Relaxed structures: PbBi2Te4

A second layer was laid on a sheet of PbBi2Te4, in different stackings. The atoms and the in-plane lattice relaxed, and the threefold axis kept the layers from sliding.

A sheet of PbBi2Te4, relaxed in rev-vdW-DF2 (Quantum ESPRESSO):
7
Lattice="-4.4387 0 0 2.2193 -3.844 0 0 0 24.3508" pbc="T T F"
Te 0 0 6.467
Bi 0 -2.563 8.166
Te -2.219 -1.281 10.206
Pb 0 0 12.175
Te 0 -2.563 14.145
Bi -2.219 -1.281 16.185
Te 0 0 17.884

A sheet of PbBi2Te4, two layers, parallel, Te over Bi, relaxed in rev-vdW-DF2 (Quantum ESPRESSO):
14
Lattice="-4.4395 0 0 2.2197 -3.8447 0 0 0 38.4988" pbc="T T F"
Te 0 0 6.278
Bi 0 -2.563 7.976
Te -2.22 -1.282 10.017
Pb 0 0 11.984
Te 0 -2.563 13.956
Bi -2.22 -1.282 15.989
Te 0 0 17.699
Te -2.22 -1.282 20.799
Bi 0 0 22.51
Te 0 -2.563 24.543
Pb -2.22 -1.282 26.515
Te 0 0 28.482
Bi 0 -2.563 30.523
Te -2.22 -1.282 32.221

A sheet of PbBi2Te4, two layers, parallel, Te over Te, relaxed in rev-vdW-DF2 (Quantum ESPRESSO):
14
Lattice="-4.437 0 0 2.2185 -3.8425 0 0 0 39.1988" pbc="T T F"
Te 0 0 6.26
Bi 0 -2.562 7.96
Te -2.218 -1.281 9.997
Pb 0 0 11.961
Te 0 -2.562 13.926
Bi -2.218 -1.281 15.958
Te 0 0 17.665
Te 0 0 21.534
Bi 0 -2.562 23.241
Te -2.218 -1.281 25.272
Pb 0 0 27.238
Te 0 -2.562 29.202
Bi -2.218 -1.281 31.239
Te 0 0 32.939

A sheet of PbBi2Te4, two layers, parallel, Te over a deeper Te, relaxed in rev-vdW-DF2 (Quantum ESPRESSO):
14
Lattice="-4.4531 0 0 2.2265 -3.8565 0 0 0 38.4988" pbc="T T F"
Te 0 0 6.514
Bi 0 -2.571 8.204
Te -2.227 -1.285 10.239
Pb 0 0 12.194
Te 0 -2.571 14.161
Bi -2.227 -1.285 16.185
Te 0 0 17.894
Te 0 -2.571 20.605
Bi -2.227 -1.285 22.314
Te 0 0 24.338
Pb 0 -2.571 26.305
Te -2.227 -1.285 28.26
Bi 0 0 30.295
Te 0 -2.571 31.985

A sheet of PbBi2Te4, two layers, turned 180°, Te over a deeper Te, relaxed in rev-vdW-DF2 (Quantum ESPRESSO):
14
Lattice="-4.4421 0 0 2.2211 -3.847 0 0 0 38.4988" pbc="T T F"
Te 0 0 6.379
Bi 0 -2.565 8.076
Te -2.221 -1.282 10.115
Pb 0 0 12.079
Te 0 -2.565 14.049
Bi -2.221 -1.282 16.086
Te 0 0 17.795
Te 0 -2.565 20.702
Bi 0 0 22.415
Te -2.221 -1.282 24.448
Pb 0 -2.565 26.42
Te 0 0 28.384
Bi -2.221 -1.282 30.423
Te 0 -2.565 32.12
